VFeO2F2 (Pmc21)

The starting structure is that of FeOF (Pmc21), with the Fe on one of its sites replaced by V.

Method
VASP relaxed the atoms and the lattice in PBE+U, with PBE PAW potentials (O, F, V_pv, Fe_pv), a 520 eV cutoff, Gaussian smearing of 0.05 eV, U = 3.25 eV on V d, U = 5.3 eV on Fe d and 7×4×4 k-points along the computed cell's own vectors. r2SCAN was run once at that geometry, with no U, from the same starting spins. The spins are collinear and spin–orbit coupling is left out, so no moment has an orbital part. An atom's moment is the part within a sphere round it, so the atoms' moments needn't add up to the cell's. In a test, such moments on V to Ni lay typically 0.2 to 0.4 μB from measured ordered moments. In a test, a search of spin orders like the one below ended with antiparallel spins for three in four known antiferromagnets, and with parallel ones for seven in eight ferromagnets.

Computing times, on virtual CPUs of a shared Intel Xeon server
Method | k-points | Work | Runs | Total CPU time
PBE+U (VASP) | 7×4×4 | 1 cell of 12 atoms, relaxed | 9 | 5 h
r2SCAN (VASP) | 7×4×4 | 1 cell of 12 atoms, fixed geometry | 1 | 95 min
A total includes any relaxation, mostly from another method's geometry, and further runs for band edges, spin states, other properties or references, whose cells and meshes can differ.

The PBE+U formation energy is against the pure elements, each relaxed by the same method but with no U on V or Fe. It includes the fitted corrections of Wang et al. (2021) that the Materials Project uses: −0.687 eV for each O, −0.462 eV for each F, −1.700 eV for each V and −2.256 eV for each Fe. In a test on known compounds, such values lay typically 0.05 eV per atom from measured enthalpies, and over 0.18 in one case of ten. It doesn't show whether the crystal is stable against other compounds.

Structure
The crystal is orthorhombic (Pmc21). Its 12-atom cell in fractional coordinates:
a, b, c = 3.119, 6.664, 6.631 Å; α, β, γ = 90°, 90°, 90°
O 0.5 0.5517 0.4976
O 0 0.2418 0.6973
O 0 0.7582 0.1973
O 0.5 0.4483 0.9976
F 0.5 0.0541 0.9988
F 0 0.2379 0.2988
F 0 0.7621 0.7988
F 0.5 0.9459 0.4988
V 0 0.2683 0.9842
V 0 0.7317 0.4842
Fe 0.5 0.2673 0.5233
Fe 0.5 0.7327 0.0233

Spin moments in μB, in the same order of atoms:
PBE+U: 0.16 0.24 0.24 0.16 0.03 0.07 0.07 0.03 −1.80 −1.80 4.28 4.28
r2SCAN: 0.20 0.29 0.29 0.20 0.03 0.08 0.08 0.03 −1.66 −1.66 4.04 4.04

Results
Net spin moment of the 12-atom cell: PBE+U gives 6.00 μB, r2SCAN gives 6.00 μB
Formation energy: PBE+U gives −2.483 eV/atom
Volume: PBE+U gives 11.49 Å³ per atom

In PBE+U the state given has antiparallel spins that don't cancel, and a gap at the computed k-points. Its spins started with sizes of 3 μB on V and 5 μB on Fe. The crystal was first relaxed from a start with parallel spins, and two other patterns of signs were then tried at that geometry. The lower lay 84 meV per atom of Fe or V below the first state, so it was relaxed in its turn and is the one given. The first had parallel spins, with a net moment of 14.00 μB for this cell. An order that wasn't tried may lie lower. The relaxation kept the symmetry of the atoms and their starting spins. Any distortions of under 0.02 Å were then averaged out.